Relaxed structures: RbKGeF6

Films of RbKGeF6 with (11-20) faces were cut to different thicknesses. Each has the bulk's composition, and bare surfaces. The in-plane lattice was held at the bulk's, and all atoms relaxed.

The (11-20) surface of RbKGeF6 (P3m1), 5.9 Å film, relaxed in PBE (Quantum ESPRESSO):
18
Lattice="4.9344 0 0 0 10.1605 0 0 0 18.5725" pbc="T T F"
F 3.852 2.32 6.802
F 1.116 0.909 6.928
Rb 3.347 4.845 7.665
K 1.67 8.812 8.015
Ge 4.919 1.674 8.095
F 0.907 3.286 8.088
F 4.008 0.069 8.213
F 1.04 6.18 9.031
F 3.813 7.466 9.153
F 3.813 2.386 9.42
F 1.04 1.1 9.541
F 4.008 5.15 10.36
Ge 4.919 6.755 10.477
F 0.907 8.366 10.485
K 1.67 3.732 10.557
Rb 3.347 9.926 10.907
F 1.116 5.989 11.645
F 3.852 7.4 11.771

The (11-20) surface of RbKGeF6 (P3m1), 8.8 Å film, relaxed in PBE (Quantum ESPRESSO):
27
Lattice="4.9344 0 0 0 10.1605 0 0 0 21.5041" pbc="T T F"
F 3.89 2.413 6.542
F 1.118 0.898 6.624
Ge 0.001 1.674 7.788
F 3.989 0.073 7.895
F 0.948 3.269 7.924
Rb 3.279 4.787 7.899
K 1.657 8.88 8.041
F 3.849 2.378 9.144
F 1.039 1.002 9.205
F 1.082 6.076 9.423
F 3.899 7.502 9.426
Rb 3.544 0.086 10.752
K 1.141 3.27 10.752
F 3.982 5.228 10.752
Ge 0.024 6.784 10.752
F 1.018 8.334 10.752
F 1.082 6.076 12.081
F 3.899 7.502 12.079
F 1.039 1.002 12.299
F 3.849 2.378 12.36
K 1.657 8.88 13.463
F 3.989 0.073 13.609
F 0.948 3.269 13.58
Rb 3.279 4.787 13.605
Ge 0.001 1.674 13.716
F 1.118 0.898 14.881
F 3.89 2.413 14.962

The (11-20) surface of RbKGeF6 (P3m1), 11.7 Å film, relaxed in PBE (Quantum ESPRESSO):
36
Lattice="4.9344 0 0 0 10.1605 0 0 0 24.4356" pbc="T T F"
F 3.866 2.378 6.643
F 1.104 0.917 6.747
Rb 3.239 4.773 7.806
Ge 4.904 1.667 7.916
F 3.973 0.072 8.014
F 0.908 3.264 8.039
K 1.687 8.889 8.028
F 1.078 6.178 9.129
F 1.007 1.006 9.343
F 3.804 2.372 9.259
F 3.891 7.555 9.29
F 4.02 5.234 10.522
Ge 0.063 6.789 10.533
F 1.058 8.334 10.626
K 1.186 3.281 10.799
Rb 3.475 0.037 10.916
F 1.157 5.986 11.774
F 3.99 7.47 11.918
F 3.99 2.39 12.517
F 1.157 0.905 12.661
Rb 3.475 5.118 13.519
K 1.186 8.361 13.636
F 1.058 3.254 13.81
F 4.02 0.154 13.913
Ge 0.063 1.709 13.903
F 3.891 2.475 15.145
F 1.007 6.087 15.093
F 3.804 7.452 15.177
F 1.078 1.098 15.307
K 1.687 3.809 16.407
F 3.973 5.153 16.422
F 0.908 8.344 16.397
Ge 4.904 6.747 16.519
Rb 3.239 9.853 16.63
F 1.104 5.998 17.689
F 3.866 7.458 17.793
